Relaxed structures: MoCo2Ni

Films of MoCo2Ni with (100) faces were cut to different thicknesses. Each has the bulk's composition, and bare surfaces. The in-plane lattice was held at the bulk's, and all atoms relaxed.

The (100) surface of MoCo2Ni (I-4m2), 3.5 Å film, spin-polarized, relaxed in PBEsol:
8
Lattice="7.2565 0 0 0 3.5292 0 0 0 14.7643" pbc="T T F"
Ni 1.777 0 6.285
Mo 3.873 1.765 6.577
Co 7.056 1.765 6.624
Co 5.435 0 6.959
Co 1.806 1.765 7.806
Co 3.428 0 8.14
Mo 0.245 0 8.187
Ni 5.406 1.765 8.479

The (100) surface of MoCo2Ni (I-4m2), 3.5 Å film, spin-polarized, relaxed in r2SCAN (second run):
8
Lattice="7.2356 0 0 0 3.5949 0 0 0 14.7643" pbc="T T F"
Co 5.468 0 6.441
Mo 3.503 1.797 6.511
Co 0.099 1.797 6.567
Ni 1.783 0 6.702
Ni 5.401 1.797 8.063
Co 3.717 0 8.197
Mo 7.121 0 8.254
Co 1.85 1.797 8.323

The (100) surface of MoCo2Ni (I-4m2), 5.3 Å film, spin-polarized, relaxed in r2SCAN:
12
Lattice="7.2378 0 0 0 3.5942 0 0 0 16.5287" pbc="T T F"
Co 7.206 1.797 6.435
Co 5.403 0 6.502
Mo 3.592 1.797 6.486
Ni 1.841 0 6.597
Co 3.686 0 8.264
Mo 7.236 0 8.264
Co 1.874 1.797 8.264
Ni 5.403 1.797 8.264
Ni 1.841 0 9.932
Co 5.403 0 10.027
Mo 3.592 1.797 10.043
Co 7.206 1.797 10.093

The (100) surface of MoCo2Ni (I-4m2), 5.3 Å film, spin-polarized, relaxed in PBEsol:
12
Lattice="7.2565 0 0 0 3.5292 0 0 0 16.5287" pbc="T T F"
Mo 3.644 1.765 6.511
Co 7.194 1.765 6.502
Ni 1.856 0 6.595
Co 5.405 0 6.602
Mo 0.022 0 8.264
Co 3.641 0 8.264
Co 1.924 1.765 8.264
Ni 5.382 1.765 8.264
Ni 1.856 0 9.934
Co 5.405 0 9.927
Mo 3.644 1.765 10.018
Co 7.194 1.765 10.026

The (100) surface of MoCo2Ni (I-4m2), 7.1 Å film, spin-polarized, relaxed in r2SCAN:
16
Lattice="7.2378 0 0 0 3.5942 0 0 0 18.293" pbc="T T F"
Co 7.213 1.797 6.398
Co 5.41 0 6.501
Mo 3.605 1.797 6.505
Ni 1.841 0 6.566
Co 3.642 0 8.216
Mo 7.233 0 8.207
Co 1.826 1.797 8.242
Ni 5.418 1.797 8.268
Ni 1.799 0 10.025
Co 5.445 0 10.051
Co 0.023 1.797 10.077
Mo 3.614 1.797 10.086
Ni 5.46 1.797 11.727
Mo 7.224 0 11.788
Co 1.791 1.797 11.792
Co 3.594 0 11.895

The (100) surface of MoCo2Ni (I-4m2), 7.1 Å film, spin-polarized, relaxed in PBEsol:
16
Lattice="7.2565 0 0 0 3.5292 0 0 0 18.293" pbc="T T F"
Co 7.211 1.765 6.502
Ni 1.849 0 6.584
Co 5.399 0 6.622
Mo 3.66 1.765 6.557
Mo 0 0 8.204
Co 3.629 0 8.205
Co 1.863 1.765 8.241
Ni 5.415 1.765 8.298
Ni 1.787 0 9.995
Co 5.491 0 10.052
Co 0.001 1.765 10.088
Mo 3.628 1.765 10.089
Mo 0.031 0 11.736
Co 1.771 1.765 11.671
Ni 5.477 1.765 11.709
Co 3.583 0 11.791
